Relaxed structures from a DFT study of O on N's site in BN (F-43m)

They can include metastable forms and reference structures, such as a clean host or a free molecule. Learned potentials proposed many of the starting structures, and made any amorphous part.

A periodic cell (B140N139O, charge -1), relaxed in r2SCAN:
280
Lattice="0 -10.829 -7.2194 10.829 7.2194 0 7.2194 0 10.829" pbc="T T T"
O 1.013 -10.034 -6.427
N 2.701 -8.14 -6.324
N 9.945 -4.515 -6.329
B 3.609 -9.03 -5.42
B 1.801 -7.225 -5.41
B 5.416 -7.223 -5.415
B 7.223 -5.411 -5.406
B 9.032 -3.617 -5.403
B 10.483 -1.474 -5.067
N 2.697 -9.932 -4.531
N 0.934 -8.085 -4.484
N 4.509 -8.127 -4.516
N 2.712 -6.316 -4.514
N 6.314 -6.323 -4.512
N 4.514 -4.514 -4.512
N 8.12 -4.52 -4.509
N 9.938 -2.794 -4.524
N 6.319 -2.708 -4.507
B 9.321 -1.517 -3.906
B 1.794 -9.018 -3.617
B 3.605 -7.223 -3.609
B 7.219 -7.219 -3.609
B 1.811 -5.408 -3.606
B 5.413 -5.42 -3.603
B 9.022 -5.408 -3.608
B 3.618 -3.61 -3.609
B 7.236 -3.596 -3.571
B 10.817 -3.616 -3.618
B 5.426 -1.807 -3.609
B 10.829 0.02 -3.602
N 2.707 -8.125 -2.706
N 6.315 -8.126 -2.708
N 4.507 -6.326 -2.706
N 8.119 -6.322 -2.706
N 2.716 -4.508 -2.707
N 6.299 -4.535 -2.701
N 9.922 -4.519 -2.706
N 4.516 -2.71 -2.707
N 11.725 -2.705 -2.713
N 6.317 -0.907 -2.707
N 9.957 -0.86 -2.667
N 8.122 0.906 -2.708
N 11.747 0.936 -2.692
N 8.051 -2.774 -2.635
B 3.605 -9.024 -1.805
B 5.412 -7.224 -1.802
B 9.022 -7.218 -1.806
B 3.611 -5.418 -1.802
B 7.215 -5.418 -1.798
B 10.818 -5.408 -1.808
B 1.811 -3.612 -1.806
B 5.417 -3.618 -1.799
B 8.986 -3.596 -1.819
B 12.624 -3.604 -1.81
B 3.619 -1.81 -1.809
B 7.234 -1.844 -1.818
B 10.815 -1.798 -1.804
B 5.426 -0.009 -1.812
B 9.025 -0.007 -1.801
B 12.632 0.007 -1.804
B 7.223 1.802 -1.809
B 10.834 1.813 -1.8
N 4.512 -8.127 -0.899
N 8.122 -8.126 -0.902
N 2.71 -6.318 -0.898
N 6.314 -6.328 -0.896
N 9.925 -6.321 -0.901
N 4.509 -4.519 -0.898
N 8.117 -4.536 -0.881
N 11.728 -4.51 -0.904
N 2.713 -2.711 -0.905
N 6.298 -2.715 -0.881
N 9.92 -2.707 -0.902
N 13.535 -2.708 -0.903
N 0.91 -0.92 -0.92
N 4.517 -0.907 -0.906
N 8.12 -0.907 -0.9
N 11.735 -0.9 -0.898
N 6.319 0.9 -0.905
N 9.927 0.911 -0.896
N 8.122 2.709 -0.903
N 11.735 2.714 -0.898
N 9.929 4.51 -0.906
B 5.415 -9.027 0.003
B 3.609 -7.221 0.003
B 7.219 -7.226 0.004
B 5.414 -5.42 0.004
B 9.018 -5.42 0.004
B 12.63 -5.41 -0.003
B 3.613 -3.616 0.001
B 7.215 -3.617 0.001
B 10.819 -3.606 -0.006
B 14.438 -3.609 0
B 1.813 -1.818 -0.006
B 5.416 -1.815 0.002
B 9.022 -1.807 -0.008
B 12.632 -1.802 0
B 3.624 -0.009 -0.009
B 7.224 -0.009 -0.007
B 10.828 0.002 -0.002
B 5.421 1.801 -0.005
B 9.027 1.805 -0.001
B 12.635 1.804 0.001
B 7.223 3.611 0
B 10.832 3.608 0
B 9.031 5.414 -0.004
N 6.319 -8.129 0.908
N 4.512 -6.321 0.906
N 8.122 -6.33 0.912
N 11.731 -6.316 0.902
N 2.708 -4.514 0.903
N 6.315 -4.52 0.908
N 9.925 -4.515 0.905
N 13.536 -4.51 0.902
N 4.511 -2.712 0.906
N 8.121 -2.71 0.904
N 11.73 -2.707 0.902
N 15.345 -2.709 0.906
N 2.725 -0.919 0.897
N 6.317 -0.904 0.904
N 9.927 -0.902 0.903
N 13.537 -0.904 0.905
N 4.516 0.899 0.898
N 8.122 0.902 0.902
N 11.732 0.904 0.903
N 6.319 2.705 0.9
N 9.927 2.709 0.903
N 8.126 4.514 0.901
N 11.737 4.508 0.899
B 7.224 -9.031 1.807
B 5.415 -7.222 1.811
B 9.027 -7.227 1.808
B 3.61 -5.415 1.805
B 7.218 -5.419 1.809
B 10.829 -5.413 1.804
B 5.415 -3.613 1.804
B 9.023 -3.611 1.803
B 12.633 -3.607 1.805
B 16.248 -3.613 1.809
B 3.618 -1.816 1.804
B 7.221 -1.807 1.801
B 10.828 -1.804 1.802
B 14.44 -1.803 1.81
B 1.832 -0.031 1.796
B 5.418 -0.003 1.802
B 9.025 0 1.801
B 12.633 0.001 1.804
B 7.222 1.803 1.803
B 10.829 1.806 1.803
B 9.026 3.612 1.804
B 12.636 3.607 1.804
B 10.835 5.412 1.8
N 6.336 -9.933 2.718
N 8.129 -8.143 2.718
N 6.319 -6.317 2.706
N 9.927 -6.321 2.708
N 4.511 -4.507 2.703
N 8.123 -4.514 2.709
N 11.733 -4.513 2.708
N 15.345 -4.511 2.709
N 6.317 -2.706 2.706
N 9.927 -2.707 2.708
N 13.538 -2.707 2.709
N 4.513 -0.904 2.705
N 8.122 -0.902 2.706
N 11.731 -0.902 2.706
N 15.341 -0.903 2.707
N 6.318 0.901 2.706
N 9.927 0.903 2.706
N 13.533 0.905 2.704
N 8.123 2.707 2.707
N 11.731 2.708 2.706
N 9.929 4.513 2.704
N 13.538 4.509 2.706
N 11.744 6.316 2.69
B 9.055 -9.036 3.581
B 7.216 -7.226 3.616
B 10.83 -7.224 3.606
B 5.41 -5.408 3.607
B 9.023 -5.418 3.612
B 12.636 -5.414 3.612
B 7.219 -3.609 3.607
B 10.831 -3.609 3.61
B 14.444 -3.605 3.618
B 5.415 -1.805 3.608
B 9.026 -1.804 3.607
B 12.636 -1.802 3.611
B 16.251 -1.799 3.621
B 3.605 -0.004 3.605
B 7.221 -0.001 3.607
B 10.83 0.001 3.607
B 14.439 0.008 3.612
B 5.412 1.803 3.607
B 9.025 1.805 3.608
B 12.633 1.807 3.608
B 10.828 3.613 3.607
B 14.438 3.61 3.608
B 12.636 5.414 3.604
N 8.122 -6.318 4.513
N 11.731 -6.322 4.511
N 6.317 -4.503 4.507
N 9.928 -4.512 4.511
N 13.539 -4.513 4.515
N 4.511 -2.704 4.51
N 8.124 -2.705 4.51
N 11.734 -2.707 4.512
N 15.348 -2.706 4.518
N 6.318 -0.902 4.511
N 9.929 -0.902 4.51
N 13.534 -0.899 4.507
N 17.118 -0.867 4.482
N 4.508 0.901 4.508
N 8.122 0.902 4.511
N 11.73 0.905 4.509
N 15.326 0.937 4.497
N 9.926 2.708 4.51
N 13.529 2.716 4.51
N 11.729 4.517 4.508
N 13.534 6.319 4.508
B 7.216 -5.402 5.418
B 10.83 -5.414 5.416
B 5.413 -3.607 5.413
B 9.028 -3.608 5.414
B 12.643 -3.607 5.423
B 7.221 -1.806 5.412
B 10.835 -1.804 5.413
B 14.439 -1.798 5.427
B 5.412 -0.001 5.412
B 9.027 -0.001 5.412
B 12.637 0.002 5.412
B 16.236 0.02 5.415
B 7.219 1.803 5.413
B 10.83 1.807 5.411
B 14.433 1.814 5.41
B 12.63 3.616 5.41
B 14.436 5.417 5.412
N 8.129 -4.504 6.314
N 6.317 -2.705 6.315
N 9.932 -2.706 6.314
N 8.124 -0.903 6.314
N 11.734 -0.902 6.314
N 15.302 -0.86 6.286
N 6.317 0.9 6.315
N 9.929 0.902 6.314
N 13.531 0.911 6.314
N 17.145 0.952 6.318
N 11.73 2.711 6.314
N 15.335 2.719 6.316
N 13.532 4.518 6.315
N 15.34 6.318 6.315
B 7.222 -3.611 7.217
B 9.03 -1.808 7.214
B 7.221 -0.003 7.216
B 10.837 -0.002 7.213
B 14.436 -0.007 7.218
B 9.027 1.802 7.216
B 12.637 1.806 7.213
B 16.244 1.818 7.218
B 10.829 3.611 7.216
B 14.436 3.613 7.216
B 16.242 5.414 7.217
N 8.126 -2.71 8.116
N 6.319 -0.905 8.119
N 9.932 -0.906 8.115
N 8.126 0.897 8.118
N 11.738 0.901 8.115
N 9.93 2.704 8.119
N 13.536 2.71 8.12
N 17.147 2.717 8.125
N 15.34 4.516 8.121
B 7.223 -1.816 9.015
B 9.034 -0.009 9.01
B 10.843 1.8 9.011
B 12.637 3.611 9.022
B 16.244 3.609 9.023
B 14.439 5.417 9.024
N 9.945 0.896 9.908
N 11.735 2.706 9.923
N 13.539 4.514 9.927
B 7.228 -0.032 10.802

A periodic cell (B140N139O, atomic moments summing to 0.5 μB), relaxed in r2SCAN:
280
Lattice="0 -10.829 -7.2194 10.829 7.2194 0 7.2194 0 10.829" pbc="T T T"
N 2.726 -8.105 -6.31
N 9.901 -4.537 -6.315
O 1.012 -9.817 -6.207
B 3.626 -9.017 -5.406
B 1.814 -7.203 -5.407
B 5.419 -7.217 -5.413
B 7.219 -5.417 -5.418
B 9.028 -3.613 -5.422
B 10.835 -1.768 -5.378
N 2.725 -9.919 -4.493
N 0.91 -8.102 -4.495
N 4.519 -8.118 -4.506
N 2.713 -6.311 -4.508
N 6.318 -6.316 -4.51
N 4.515 -4.51 -4.511
N 8.124 -4.511 -4.514
N 6.318 -2.707 -4.513
N 9.943 -2.704 -4.524
B 1.812 -9.016 -3.594
B 3.614 -7.215 -3.605
B 7.22 -7.219 -3.608
B 1.807 -5.41 -3.608
B 5.417 -5.413 -3.609
B 9.025 -5.413 -3.613
B 3.611 -3.609 -3.61
B 7.221 -3.61 -3.613
B 10.832 -3.605 -3.612
B 5.415 -1.805 -3.61
B 9.028 -1.8 -3.612
B 10.831 0.012 -3.598
N 2.711 -8.117 -2.701
N 6.319 -8.121 -2.705
N 4.515 -6.314 -2.705
N 8.123 -6.316 -2.708
N 2.709 -4.511 -2.706
N 6.319 -4.511 -2.707
N 9.93 -4.509 -2.712
N 4.512 -2.706 -2.706
N 8.126 -2.706 -2.711
N 11.732 -2.703 -2.706
N 6.316 -0.902 -2.707
N 9.927 -0.899 -2.706
N 8.12 0.901 -2.708
N 11.733 0.909 -2.702
B 3.612 -9.022 -1.801
B 5.416 -7.219 -1.803
B 3.611 -5.412 -1.804
B 7.22 -5.414 -1.804
B 10.829 -5.413 -1.807
B 1.802 -3.611 -1.808
B 5.415 -3.609 -1.805
B 9.027 -3.609 -1.806
B 12.634 -3.609 -1.805
B 3.606 -1.805 -1.804
B 7.22 -1.804 -1.806
B 10.828 -1.801 -1.803
B 5.413 0 -1.803
B 9.023 0.001 -1.803
B 12.635 0.005 -1.8
B 7.217 1.803 -1.805
B 10.829 1.808 -1.802
N 4.513 -8.12 -0.901
N 8.122 -8.122 -0.902
N 2.708 -6.314 -0.9
N 6.318 -6.317 -0.901
N 9.927 -6.317 -0.903
N 4.512 -4.51 -0.901
N 8.123 -4.511 -0.902
N 11.73 -4.512 -0.904
N 2.705 -2.706 -0.901
N 6.317 -2.706 -0.902
N 9.927 -2.706 -0.903
N 13.532 -2.706 -0.907
N 0.905 -0.929 -0.927
N 4.508 -0.9 -0.9
N 8.121 -0.902 -0.902
N 11.731 -0.9 -0.902
N 6.315 0.901 -0.902
N 9.925 0.903 -0.902
N 8.117 2.702 -0.903
N 11.731 2.708 -0.901
N 9.92 4.493 -0.907
B 5.412 -9.028 -0.001
B 3.61 -7.218 0.001
B 7.219 -7.222 0.001
B 5.415 -5.414 0.001
B 9.025 -5.415 0
B 12.633 -5.415 -0.002
B 3.607 -3.608 -0.001
B 7.22 -3.609 0
B 10.829 -3.609 -0.001
B 14.431 -3.611 -0.008
B 1.798 -1.801 -0.004
B 5.414 -1.803 0.001
B 9.024 -1.804 0
B 12.633 -1.803 -0.001
B 3.609 0.002 0.004
B 7.218 0 0.001
B 10.828 0.002 0.001
B 5.415 1.804 0.001
B 9.022 1.804 0.001
B 12.633 1.807 0
B 7.212 3.603 -0.001
B 10.824 3.605 -0.003
B 9.01 5.402 -0.011
N 6.318 -8.123 0.904
N 4.513 -6.317 0.904
N 8.123 -6.321 0.907
N 11.73 -6.318 0.901
N 2.707 -4.511 0.903
N 6.317 -4.512 0.904
N 9.927 -4.512 0.902
N 13.531 -4.513 0.898
N 4.508 -2.703 0.904
N 8.122 -2.707 0.903
N 11.73 -2.706 0.901
N 15.326 -2.71 0.887
N 2.695 -0.885 0.906
N 6.316 -0.902 0.904
N 9.926 -0.902 0.903
N 13.535 -0.901 0.902
N 4.513 0.903 0.906
N 8.12 0.901 0.904
N 11.731 0.904 0.903
N 6.313 2.703 0.903
N 9.925 2.706 0.903
N 8.107 4.497 0.9
N 11.728 4.515 0.901
B 7.215 -9.031 1.808
B 5.415 -7.223 1.806
B 9.028 -7.222 1.809
B 3.609 -5.414 1.805
B 7.22 -5.416 1.806
B 10.83 -5.413 1.804
B 5.414 -3.609 1.806
B 9.025 -3.61 1.805
B 12.633 -3.609 1.803
B 16.231 -3.62 1.79
B 3.607 -1.801 1.809
B 7.22 -1.805 1.805
B 10.829 -1.804 1.805
B 14.437 -1.808 1.8
B 1.84 0.006 1.842
B 5.417 -0.001 1.808
B 9.024 0 1.806
B 12.633 0 1.804
B 7.218 1.804 1.806
B 10.827 1.805 1.804
B 9.02 3.608 1.802
B 12.632 3.611 1.803
B 10.824 5.419 1.798
N 6.292 -9.924 2.682
N 8.124 -8.135 2.725
N 6.32 -6.321 2.709
N 9.93 -6.316 2.708
N 4.512 -4.513 2.708
N 8.123 -4.513 2.708
N 11.732 -4.512 2.706
N 15.322 -4.517 2.701
N 6.317 -2.708 2.708
N 9.927 -2.708 2.707
N 13.535 -2.707 2.705
N 4.513 -0.902 2.71
N 8.122 -0.903 2.708
N 11.732 -0.902 2.707
N 15.342 -0.905 2.707
N 6.317 0.901 2.71
N 9.926 0.902 2.708
N 13.537 0.901 2.707
N 8.121 2.706 2.709
N 11.73 2.708 2.706
N 9.926 4.514 2.705
N 13.535 4.515 2.706
N 11.733 6.334 2.697
B 9.061 -8.989 3.615
B 7.223 -7.221 3.612
B 10.841 -7.208 3.611
B 5.416 -5.416 3.61
B 9.027 -5.413 3.61
B 12.637 -5.412 3.609
B 7.22 -3.611 3.609
B 10.831 -3.609 3.609
B 14.435 -3.612 3.605
B 5.416 -1.807 3.611
B 9.025 -1.805 3.61
B 12.635 -1.806 3.607
B 16.248 -1.811 3.604
B 3.621 0.002 3.621
B 7.221 -0.001 3.612
B 10.828 -0.001 3.609
B 14.44 -0.004 3.608
B 5.42 1.805 3.615
B 9.023 1.804 3.61
B 12.633 1.804 3.608
B 10.827 3.61 3.606
B 14.439 3.609 3.609
B 12.638 5.418 3.607
N 8.125 -6.316 4.513
N 11.738 -6.312 4.514
N 6.317 -4.514 4.511
N 9.929 -4.512 4.511
N 13.537 -4.511 4.512
N 4.511 -2.709 4.511
N 8.123 -2.71 4.511
N 11.733 -2.707 4.511
N 15.344 -2.709 4.509
N 6.317 -0.904 4.512
N 9.927 -0.903 4.512
N 13.537 -0.904 4.511
N 17.164 -0.914 4.514
N 4.517 0.904 4.518
N 8.122 0.901 4.514
N 11.73 0.901 4.511
N 15.345 0.897 4.512
N 9.926 2.707 4.511
N 13.536 2.706 4.51
N 11.731 4.516 4.507
N 13.538 6.318 4.512
B 7.221 -5.414 5.414
B 10.834 -5.409 5.415
B 5.414 -3.612 5.413
B 9.026 -3.611 5.414
B 12.636 -3.61 5.413
B 7.22 -1.807 5.414
B 10.829 -1.806 5.414
B 14.44 -1.807 5.412
B 5.418 -0.001 5.417
B 9.024 -0.003 5.415
B 12.633 -0.002 5.414
B 16.248 -0.003 5.417
B 7.219 1.803 5.417
B 10.827 1.804 5.413
B 14.438 1.803 5.414
B 9.024 3.61 5.414
B 12.634 3.609 5.412
B 14.438 5.413 5.415
N 8.122 -4.516 6.312
N 6.316 -2.712 6.311
N 9.928 -2.708 6.316
N 8.122 -0.905 6.316
N 11.731 -0.903 6.317
N 15.344 -0.904 6.315
N 6.318 0.902 6.318
N 9.925 0.901 6.317
N 13.535 0.9 6.317
N 17.147 0.902 6.317
N 11.729 2.707 6.315
N 15.34 2.704 6.315
N 13.534 4.511 6.315
N 15.338 6.316 6.312
B 7.218 -3.618 7.212
B 9.021 -1.81 7.218
B 7.216 -0.005 7.215
B 10.825 -0.002 7.22
B 14.438 -0.001 7.219
B 9.022 1.802 7.22
B 12.632 1.804 7.219
B 16.243 1.805 7.219
B 10.828 3.609 7.219
B 14.437 3.607 7.217
B 16.242 5.411 7.211
N 8.119 -2.723 8.107
N 6.311 -0.909 8.103
N 9.925 -0.903 8.123
N 8.12 0.899 8.125
N 11.726 0.902 8.126
N 9.925 2.705 8.125
N 13.534 2.705 8.121
N 17.144 2.702 8.119
N 15.338 4.509 8.119
B 7.209 -1.819 9.011
B 9.018 -0.006 9.028
B 10.826 1.807 9.028
B 12.634 3.609 9.023
B 16.241 3.601 9.022
B 14.431 5.412 9.021
N 9.915 0.903 9.944
N 11.732 2.708 9.928
N 13.531 4.509 9.925
B 17.822 6.992 10.601

A periodic cell (B64N63O, charge +1), relaxed in HSE06:
128
Lattice="-7.2194 0 7.2194 0 7.2194 7.2194 -7.2194 7.2194 0" pbc="T T T"
B -1.81 3.615 1.812
B -3.602 5.407 1.811
B -5.368 7.171 1.85
B -0.046 1.85 1.851
N -2.707 2.706 2.706
N -4.51 4.51 2.707
N -6.314 6.32 2.701
N -8.117 8.122 2.701
B -1.811 1.809 3.616
B -3.608 3.609 3.611
B -0.006 3.615 3.616
B -9.024 5.413 3.61
B -5.407 5.406 3.617
B -1.805 5.412 3.611
B -7.217 7.22 3.618
B -3.603 7.211 3.616
B -5.415 9.02 3.618
N -4.511 2.706 4.51
N -6.316 4.51 4.511
N -2.706 4.511 4.511
N -8.12 6.316 4.509
N -4.51 6.315 4.511
N -9.926 8.12 4.511
N -6.316 8.12 4.511
N -8.122 9.926 4.511
B -3.603 1.81 5.408
B -9.023 3.608 5.415
B -5.407 3.614 5.409
B -1.804 3.609 5.415
B -10.828 5.413 5.414
B -7.217 5.415 5.417
B -3.608 5.413 5.415
B -0.005 5.407 5.409
B -9.022 7.219 5.416
B -5.413 7.218 5.418
B -1.809 7.212 5.409
B -7.219 9.023 5.418
B -3.61 9.021 5.416
B -5.415 10.826 5.416
N -6.315 2.7 6.321
N -8.12 4.509 6.317
N -4.511 4.511 6.315
N -9.927 6.316 6.317
N -6.316 6.316 6.316
N -2.706 6.315 6.315
N -11.736 8.122 6.32
N -8.121 8.121 6.316
N -4.511 8.12 6.316
N -9.925 9.925 6.315
N -6.317 9.925 6.316
N -8.122 11.73 6.315
B -5.368 1.849 7.172
B -7.217 3.617 7.221
B -3.602 3.614 7.213
B -9.021 5.415 7.221
B -5.413 5.417 7.219
B -1.81 5.407 7.214
B -10.82 7.219 7.221
B -7.218 7.219 7.22
B -3.612 7.218 7.219
B -0.041 7.175 7.177
B -9.02 9.023 7.219
B -5.414 9.022 7.22
B -1.813 9.021 7.221
B -7.219 10.825 7.219
B -3.61 10.826 7.221
B -5.415 12.624 7.221
N -8.116 2.701 8.122
N -9.925 4.511 8.121
N -6.316 4.512 8.12
N -11.736 6.32 8.122
N -8.12 6.316 8.121
N -4.511 6.316 8.12
O -13.537 8.116 8.12
N -9.925 8.12 8.12
N -6.316 8.121 8.12
N -2.707 8.12 8.12
N -11.737 9.919 8.118
N -8.12 9.925 8.12
N -4.511 9.925 8.121
N -9.926 11.729 8.12
N -6.316 11.729 8.12
N -8.116 13.54 8.119
B -5.416 3.617 9.022
B -7.219 5.417 9.025
B -3.61 5.415 9.023
B -9.02 7.217 9.025
B -5.415 7.219 9.023
B -1.813 7.22 9.023
B -10.82 9.021 9.022
B -7.218 9.022 9.023
B -3.612 9.023 9.025
B -9.022 10.826 9.023
B -5.413 10.824 9.025
B -7.217 12.624 9.023
N -8.122 4.511 9.926
N -9.925 6.315 9.926
N -6.317 6.316 9.925
N -11.736 8.118 9.919
N -8.121 8.12 9.925
N -4.512 8.12 9.925
N -13.537 9.92 9.92
N -9.928 9.924 9.924
N -6.316 9.925 9.925
N -11.732 11.728 9.924
N -8.12 11.731 9.924
N -9.924 13.536 9.924
B -5.415 5.415 10.827
B -7.219 7.218 10.826
B -3.61 7.219 10.827
B -9.022 9.021 10.828
B -5.413 9.023 10.825
B -10.829 10.827 10.829
B -7.217 10.826 10.828
N -8.121 6.315 11.73
N -9.926 8.12 11.73
N -6.316 8.12 11.729
N -11.732 9.924 11.728
N -8.12 9.924 11.731
N -13.536 11.73 11.73
N -9.926 11.73 11.73
N -11.732 13.536 11.731
B -5.415 7.22 12.625
B -7.217 9.021 12.625
N -8.115 8.119 13.541
N -9.924 9.925 13.536
N -11.731 11.731 13.536
N -13.536 13.54 13.54

A periodic cell (B64N63O, charge -1), relaxed in HSE06:
128
Lattice="-7.2194 0 7.2194 0 7.2194 7.2194 -7.2194 7.2194 0" pbc="T T T"
B -1.796 1.793 0.026
B -3.604 3.596 0.019
B -3.606 1.792 1.833
B -5.409 3.588 1.82
B -1.809 3.61 1.821
B -3.605 5.393 1.817
B -9.014 7.194 1.832
B -5.392 7.173 1.811
B -0.343 2.121 2.167
N -2.743 2.729 2.691
N -4.512 4.496 2.722
N -6.306 6.296 2.706
N -8.11 8.021 2.711
B -1.499 2.081 3.323
B -5.402 1.784 3.626
B -7.213 3.589 3.624
B -3.61 3.581 3.624
B -9.022 5.4 3.625
B -5.409 5.393 3.62
B -1.801 5.408 3.625
B -7.228 7.195 3.616
B -3.611 7.2 3.622
B -5.423 9.014 3.619
B -7.217 10.83 3.632
B -10.809 7.214 3.659
N -4.51 2.684 4.527
N -6.313 4.491 4.526
N -2.705 4.495 4.526
N -8.119 6.291 4.524
N -4.511 6.3 4.524
N -6.32 8.105 4.519
N -9.994 8.036 4.594
N -8.088 9.952 4.565
B -7.21 1.782 5.431
B -9.021 3.592 5.432
B -5.405 3.581 5.429
B -10.828 5.396 5.432
B -7.224 5.399 5.427
B -3.605 5.393 5.428
B -9.055 7.216 5.41
B -5.418 7.205 5.427
B -1.799 7.2 5.434
B -10.807 8.968 5.411
B -7.229 9.012 5.428
B -3.609 9.009 5.432
B -9.02 10.803 5.434
B -5.415 10.816 5.428
B -7.212 12.613 5.429
N -6.311 2.672 6.341
N -8.117 4.494 6.328
N -4.51 4.491 6.33
N -9.923 6.282 6.34
N -6.316 6.3 6.329
N -2.703 6.299 6.332
N -11.735 8.095 6.336
N -8.123 8.105 6.328
N -4.51 8.104 6.331
N -9.925 9.903 6.331
N -6.312 9.907 6.331
N -8.119 11.715 6.335
B -7.221 3.588 7.238
B -9.029 5.399 7.234
B -5.413 5.397 7.236
B -10.82 7.191 7.227
B -7.223 7.207 7.228
B -3.604 7.205 7.241
B -12.608 8.988 7.211
B -9.022 9.004 7.225
B -5.411 9.011 7.235
B -10.825 10.801 7.227
B -7.216 10.807 7.232
B -9.016 12.613 7.232
B -5.407 12.603 7.232
B -7.208 14.391 7.214
O -13.435 7.996 8.036
N -8.148 2.728 8.106
N -9.935 4.518 8.127
N -6.315 4.495 8.136
N -11.722 6.287 8.136
N -8.119 6.306 8.131
N -4.508 6.3 8.136
N -9.925 8.102 8.133
N -6.313 8.105 8.134
N -2.699 8.105 8.141
N -11.739 9.892 8.132
N -8.118 9.906 8.135
N -4.51 9.909 8.134
N -9.923 11.709 8.134
N -6.312 11.707 8.133
N -8.105 13.515 8.129
B -7.219 5.412 9.043
B -9.022 7.202 9.036
B -5.405 7.206 9.045
B -10.828 9.001 9.034
B -7.214 9.005 9.038
B -12.633 10.808 9.043
B -9.02 10.808 9.037
B -10.823 12.618 9.046
B -7.212 12.608 9.036
N -8.119 4.543 9.942
N -9.929 6.306 9.941
N -6.31 6.306 9.94
N -11.742 8.102 9.924
N -8.12 8.104 9.94
N -4.507 8.104 9.944
N -9.925 9.905 9.938
N -6.314 9.906 9.94
N -11.725 11.713 9.937
N -8.116 11.709 9.939
N -9.923 13.51 9.94
N -13.505 9.949 9.97
B -7.213 7.202 10.845
B -9.02 9.005 10.844
B -10.828 10.812 10.844
B -12.629 12.618 10.852
N -9.925 8.105 11.745
N -6.312 8.1 11.746
N -11.727 9.907 11.745
N -8.117 9.905 11.747
N -9.924 11.709 11.745
N -11.739 13.501 11.745
N -8.119 6.306 11.751
N -13.523 11.739 11.757
B -12.624 14.41 12.645
N -9.923 9.907 13.549
N -11.728 11.706 13.55
N -13.534 13.505 13.545
N -8.103 8.101 13.562

A periodic cell (B64N63O, net moment 1 μB), relaxed in HSE06:
128
Lattice="-7.2194 0 7.2194 0 7.2194 7.2194 -7.2194 7.2194 0" pbc="T T T"
B -3.609 3.608 0
B -1.802 3.607 1.808
B -3.61 5.414 1.809
N -2.705 2.704 2.704
N -4.513 4.511 2.704
N -6.312 6.332 2.695
N -8.104 8.124 2.695
B -1.802 1.806 3.609
B -7.218 3.608 3.61
B -3.609 3.607 3.61
B -9.021 5.415 3.609
B -5.411 5.415 3.609
B -10.828 7.217 3.61
B -7.214 7.221 3.61
B -3.604 7.218 3.615
B -5.407 9.029 3.622
B -7.218 10.832 3.615
N -4.512 2.704 4.512
N -6.316 4.511 4.511
N -2.709 4.508 4.509
N -8.117 6.318 4.51
N -4.513 6.316 4.509
N -9.925 8.12 4.511
N -6.313 8.123 4.512
N -8.12 9.923 4.509
B -3.61 1.806 5.417
B -9.021 3.607 5.417
B -5.41 3.606 5.417
B -10.828 5.415 5.418
B -7.216 5.414 5.417
B -3.615 5.412 5.414
B -0.008 5.404 5.407
B -9.022 7.22 5.416
B -5.412 7.219 5.417
B -1.813 7.208 5.406
B -7.217 9.024 5.417
B -3.606 9.022 5.416
B -9.024 10.821 5.414
B -5.414 10.83 5.416
N -6.312 2.695 6.332
N -8.117 4.509 6.319
N -4.514 4.509 6.316
N -9.926 6.318 6.319
N -6.315 6.316 6.316
N -2.722 6.311 6.311
N -11.741 8.124 6.332
N -8.12 8.121 6.317
N -4.511 8.121 6.316
N -9.927 9.923 6.316
N -6.315 9.925 6.316
N -8.125 11.713 6.311
B -0.229 6.989 6.993
B -7.214 3.608 7.224
B -9.021 5.414 7.221
B -5.412 5.415 7.221
B -1.813 5.404 7.21
B -10.828 7.222 7.224
B -7.217 7.219 7.221
B -3.612 7.214 7.217
B -9.021 9.024 7.221
B -5.413 9.023 7.219
B -12.595 9.06 7.226
B -10.824 10.832 7.221
B -7.222 10.824 7.217
N -8.104 2.695 8.124
N -9.925 4.511 8.121
N -6.313 4.512 8.123
N -11.741 6.332 8.124
N -8.12 6.316 8.121
N -4.511 6.315 8.122
N -9.924 8.123 8.123
N -6.315 8.121 8.121
N -2.704 8.118 8.118
N -11.716 9.94 8.127
N -8.121 9.925 8.122
N -4.511 9.925 8.12
N -9.933 11.722 8.12
N -6.318 11.732 8.118
N -8.148 13.508 8.125
O -13.424 8.23 8.23
B -7.217 5.415 9.026
B -9.021 7.219 9.027
B -5.413 7.217 9.026
B -10.816 9.029 9.032
B -7.219 9.023 9.025
B -3.608 9.02 9.023
B -12.626 10.839 9.032
B -9.022 10.829 9.024
B -5.415 10.828 9.023
B -10.826 12.633 9.025
B -7.222 12.637 9.02
B -9.018 14.434 9.021
B -12.597 7.225 9.06
B -14.43 9.058 9.059
N -8.12 4.509 9.923
N -9.927 6.315 9.923
N -6.314 6.315 9.925
N -11.716 8.125 9.94
N -8.121 8.122 9.925
N -4.511 8.12 9.925
N -13.531 9.94 9.94
N -9.92 9.929 9.93
N -6.316 9.925 9.925
N -11.726 11.735 9.93
N -8.118 11.732 9.926
N -9.923 13.537 9.926
B -9.024 5.412 10.824
B -7.221 7.215 10.826
B -9.022 9.022 10.832
B -5.415 9.021 10.83
B -10.824 10.831 10.834
B -12.633 12.633 10.832
N -8.125 6.311 11.714
N -9.933 8.12 11.723
N -6.318 8.118 11.732
N -11.726 9.929 11.735
N -8.118 9.926 11.733
N -13.535 11.723 11.723
N -9.922 11.733 11.733
N -11.729 13.537 11.733
B -7.221 9.018 12.639
B -12.637 14.434 12.64
N -8.146 8.125 13.509
N -9.923 9.925 13.537
N -11.73 11.732 13.538
N -13.531 13.509 13.509
B -9.018 9.017 14.436
B -12.638 12.637 14.436
